ZrWS2Se2 (P3m1)

ZrWS2Se2 was derived from ZrMoS2Se2 (P3m1; itself made from MoS2 by substitution) by replacing Mo by W.

PBE+D3(BJ): plane-wave DFT (GPAW), gave the structure

Computing times, on virtual CPUs of a shared server
Method | k-points | One run
PBE+D3(BJ) (GPAW) | 12×12×3 | 2 min on 2 CPUs
r2SCAN+rVV10 (VASP) | 12×12×3 | not given
One run is the wall time to compute the 6-atom cell from scratch, at fixed geometry with those k-points, plus any analysis of its bands, orbitals and charges, which differs between methods.

The density of states is a broadened average over interpolated bands, and can be 20% or more from the value at the Fermi level itself. The orbitals' densities at the program's own Fermi level add up to more than the PBE+D3(BJ) density of states. Two such values in three are over 10% too low, and some by half. The formation energy's elemental references include the S8 molecule.

data_ZrWS2Se2
_symmetry_space_group_name_H-M 'P3m1'
_symmetry_Int_Tables_number 156
_cell_length_a 3.392
_cell_length_b 3.392
_cell_length_c 12.365
_cell_angle_alpha 90
_cell_angle_beta 90
_cell_angle_gamma 120
loop_
_atom_site_label
_atom_site_fract_x
_atom_site_fract_y
_atom_site_fract_z
S1 0.3333 0.6667 0.6114
S2 0 0 0.3796
Se1 0.3333 0.6667 0.8842
Se2 0 0 0.1262
Zr1 0 0 0.7381
W1 0.3333 0.6667 0.2605

Method | Formation energy (eV/atom) | Volume per atom (Å³) | Density of states at E_F (states/eV per atom)
PBE+D3(BJ) | −0.976 | 20.53 | 0.18

It has no band gap in PBE+D3(BJ).